Cubic Ti4IrRh3Sb4 from first principles

Ti4IrRh3Sb4 was modelled from TiRhSb (F-43m) by replacing 25% of the Rh by Ir in an ordered pattern.

How was it computed?
The geometry is from r2SCAN (VASP, 450 eV cutoff) under symmetry constraints. Single-point runs followed with G0W0@r2SCAN (VASP).

Computing times, on virtual CPUs of a shared Intel Xeon server
Method | k-points | One run
r2SCAN (VASP) | 4×4×4 | 2.9 min on 2 CPUs
HSE06 (VASP) | 2×2×2 | 9.4 min on 2 CPUs
G0W0@r2SCAN (VASP) | 2×2×2 | 7.2 min on 12 CPUs
evGW@r2SCAN (VASP) | 2×2×2 | 10 min on 16 CPUs
One run is the wall time to compute the 12-atom cell from scratch, at fixed geometry with those k-points, plus any analysis of its bands, orbitals and charges, which differs between methods.

The G0W0@r2SCAN gap is rough, as its basis and k-mesh aren't fully converged. Spin-orbit coupling is left out of the properties listed below, though the crystal holds Ir and Sb. The thermal expansion is from quasi-harmonic theory to first order, for the perfect crystal. Against 74 measured crystals, r2SCAN's mean coefficient was typically 10% off, and one time in ten 30% or more. PBEsol's was no worse, at 9% and 21%. The phonons were computed in supercells, with k-meshes of their own. The learned potential's expansion is only a rough guide: typically 10% off PBEsol's, and at times a third or more.

Where are the atoms?
The crystal is cubic (P-43m). Its primitive cell in POSCAR format:
Ti4IrRh3Sb4
1.0
0 -6.1161 0
-6.1161 0 0
0 0 -6.1161
Ti Ir Rh Sb
4 1 3 4
Direct
0.0009 0.0009 0.0009
0.0009 0.4991 0.4991
0.4991 0.0009 0.4991
0.4991 0.4991 0.0009
0.25 0.25 0.25
0.25 0.75 0.75
0.75 0.25 0.75
0.75 0.75 0.25
0.5019 0.5019 0.5019
0.5019 0.9981 0.9981
0.9981 0.5019 0.9981
0.9981 0.9981 0.5019

What is known of its stability?
At 0 K, r2SCAN finds no imaginary vibration at the zone centre.

What does the calculation predict?
Band gap (eV): r2SCAN gives 0.98, G0W0@r2SCAN gives 1.24
Formation energy (eV/atom): r2SCAN gives −0.951
Volume per atom (Å³): r2SCAN gives 19.07
Mean linear thermal expansion coefficient at 300 K (10⁻⁶/K): r2SCAN gives 6.94

In r2SCAN the gap is direct in this ordered cell; the valence edge is mainly Ti d; the conduction edge is mainly Ti d. evGW@r2SCAN tends to overestimate gaps. The self-consistent evGW@r2SCAN in the program VASP gives a band gap of 1.39 eV.